Relaxed structures: Ta3Nb2C5

Films of Ta3Nb2C5 were cut with (001) or (010) faces. Each has the bulk's composition, and bare surfaces. Indices refer to the conventional cell of the ordered crystal (Immm). On the cubic axes of the simpler crystal in which Nb and Ta aren't told apart, (001) is of the type {110} and (010) is of the type {100}. The in-plane lattice was held at the bulk's, and all atoms relaxed.

Ta3Nb2C5 (Immm), relaxed in r2SCAN+rVV10:
{"group": "Immm", "cell": {"a": 3.152, "b": 4.467, "c": 15.775}, "sites": [["C", "2c", 0, 0, 0.5], ["C", "4i", 0, 0, 0.0998], ["C", "4i", 0, 0, 0.2985], ["Nb", "4j", 0, 0.5, 0.1001], ["Ta", "2b", 0, 0.5, 0.5], ["Ta", "4j", 0, 0.5, 0.3006]]}

The (001) surface of Ta3Nb2C5 (Immm), 15.7 Å film, relaxed in r2SCAN:
20
Lattice="3.1576 0 0 0 4.4748 0 0 0 27.173" pbc="T T F"
C 1.579 0 6.465
Ta 1.579 2.237 6.664
Nb 0 0 7.948
C 0 2.237 8.032
C 1.579 0 9.648
Ta 1.579 2.237 9.623
Nb 0 0 11.244
C 0 2.237 11.204
C 1.579 0 12.814
Ta 1.579 2.237 12.812
Ta 0 0 14.361
C 0 2.237 14.359
Nb 1.579 2.237 15.929
C 1.579 0 15.969
Ta 0 0 17.55
C 0 2.237 17.525
C 1.579 0 19.141
Nb 1.579 2.237 19.225
Ta 0 0 20.509
C 0 2.237 20.708

The (001) surface of Ta3Nb2C5 (Immm), 15.7 Å film, relaxed in PBEsol:
20
Lattice="3.1395 0 0 0 4.4487 0 0 0 27.173" pbc="T T F"
C 1.57 0 6.494
Ta 1.57 2.224 6.699
Nb 0 0 8.006
C 0 2.224 8.07
C 1.57 0 9.663
Ta 1.57 2.224 9.651
C 0 2.224 11.219
Nb 0 0 11.256
C 1.57 0 12.814
Ta 1.57 2.224 12.815
Ta 0 0 14.358
C 0 2.224 14.358
Nb 1.57 2.224 15.917
C 1.57 0 15.954
Ta 0 0 17.522
C 0 2.224 17.51
C 1.57 0 19.102
Nb 1.57 2.224 19.167
Ta 0 0 20.474
C 0 2.224 20.679

The (010) surface of Ta3Nb2C5 (Immm), 8.9 Å film, relaxed in r2SCAN+rVV10:
40
Lattice="3.1523 0 0 0 15.7751 0 0 0 19.673" pbc="T T F"
C 0 0 6.436
C 0 3.19 6.447
C 0 12.585 6.447
C 0 6.32 6.455
C 0 9.455 6.455
Nb 1.576 1.592 6.599
Ta 1.576 4.752 6.642
Ta 1.576 11.023 6.642
Nb 1.576 14.183 6.599
Ta 1.576 7.888 6.656
C 1.576 1.567 8.637
C 1.576 14.208 8.637
C 1.576 4.702 8.678
C 1.576 7.888 8.689
C 1.576 11.073 8.678
Ta 0 0 8.754
Ta 0 3.131 8.783
Nb 0 6.298 8.829
Nb 0 9.477 8.829
Ta 0 12.644 8.783
Nb 1.576 1.589 10.844
Nb 1.576 14.186 10.844
Ta 1.576 4.756 10.89
Ta 1.576 7.888 10.919
Ta 1.576 11.019 10.89
C 0 0 10.984
C 0 3.185 10.995
C 0 6.321 11.036
C 0 9.454 11.036
C 0 12.59 10.995
Ta 0 0 13.017
Ta 0 3.136 13.031
Ta 0 12.639 13.031
Nb 0 6.296 13.074
Nb 0 9.479 13.074
C 1.576 1.567 13.218
C 1.576 4.697 13.226
C 1.576 7.888 13.237
C 1.576 11.078 13.226
C 1.576 14.208 13.218
